Crystal record: EuIr3Ge7 (R-3c)

The starting structure is Materials Project mp-1191379.

Method
VASP relaxed the atoms and the lattice in PBE+U, with PBE PAW potentials (Ge_d, Eu, Ir), a 520 eV cutoff, Gaussian smearing of 0.1 eV, U = 6 eV on Eu f and 4×4×4 k-points along the computed cell's own vectors. The spins are collinear and spin–orbit coupling is left out, so no moment has an orbital part. An atom's moment is the part within a sphere round it, so the atoms' moments needn't add up to the cell's. In a test, a search of spin orders like the one below ended with antiparallel spins for three in four known antiferromagnets, and with parallel ones for seven in eight ferromagnets.

Computing times, on virtual CPUs of a shared Intel Xeon server
Method | k-points | Work | Runs | Total CPU time
PBE+U (VASP) | 4×4×4 | 1 cell of 22 atoms, relaxed | 5 | 23 h
A total includes any relaxation, mostly from another method's geometry, and further runs for band edges, spin states, other properties or references, whose cells and meshes can differ.

The PBE+U formation energy is against the pure elements, each relaxed by the same method, and has no fitted corrections. In a test on known compounds, such values lay typically 0.05 eV per atom from measured enthalpies, and over 0.18 in one case of ten. It doesn't show whether the crystal is stable against other compounds.

Results
Property | Method and value
Net spin moment of the 22-atom cell | PBE+U gives 0.00 μB
Formation energy | PBE+U gives −0.410 eV/atom
Volume | PBE+U gives 17.66 Å³ per atom

In PBE+U the state given has antiparallel spins that cancel, and no gap or one of under 0.1 eV. Its spins started with sizes of 7 μB on Eu. The crystal was first relaxed from a start with parallel spins, and one other pattern of signs was then tried at that geometry. That lay 1 meV per atom of Eu below the first state, so it was relaxed in its turn and is the one given. The first had parallel spins, with a net moment of 13.75 μB for this cell. So small a difference leaves the true order open. The relaxation kept the symmetry of the atoms and their starting spins. Any distortions of under 0.02 Å were then averaged out.

Structure
The crystal is trigonal (R-3c). Its 22-atom cell in JSON:
{"lattice_angstrom": [[3.9953, 2.3067, 7.0259], [-3.9953, 2.3067, 7.0259], [0.0, -4.6134, 7.0259]], "species": ["Ge", "Ge", "Ge", "Ge", "Ge", "Ge", "Ge", "Ge", "Ge", "Ge", "Ge", "Ge", "Ge", "Ge", "Eu", "Eu", "Ir", "Ir", "Ir", "Ir", "Ir", "Ir"], "fractional": [[0.3498, 0.1684, 0.5734], [0.5734, 0.3498, 0.1684], [0.1684, 0.5734, 0.3498], [0.0734, 0.6684, 0.8498], [0.8498, 0.0734, 0.6684], [0.6684, 0.8498, 0.0734], [0.6502, 0.8316, 0.4266], [0.4266, 0.6502, 0.8316], [0.8316, 0.4266, 0.6502], [0.9266, 0.3316, 0.1502], [0.1502, 0.9266, 0.3316], [0.3316, 0.1502, 0.9266], [0.25, 0.25, 0.25], [0.75, 0.75, 0.75], [0.5, 0.5, 0.5], [0.0, 0.0, 0.0], [0.9334, 0.5666, 0.25], [0.25, 0.9334, 0.5666], [0.5666, 0.25, 0.9334], [0.75, 0.0666, 0.4334], [0.4334, 0.75, 0.0666], [0.0666, 0.4334, 0.75]]}

Spin moments in μB, in the same order of atoms:
PBE+U: 0.00 0.00 0.00 0.00 0.00 0.00 0.00 0.00 0.00 0.00 0.00 0.00 0.00 0.00 6.67 −6.67 0.00 0.00 0.00 0.00 0.00 0.00

Experiment
The measured lattice constant a is 7.88399 Å (Falmbigl et al., 2013), while PBE+U gives 7.991 Å. The measured lattice constant c is 20.7583 Å (Falmbigl et al., 2013), while PBE+U gives 21.078 Å.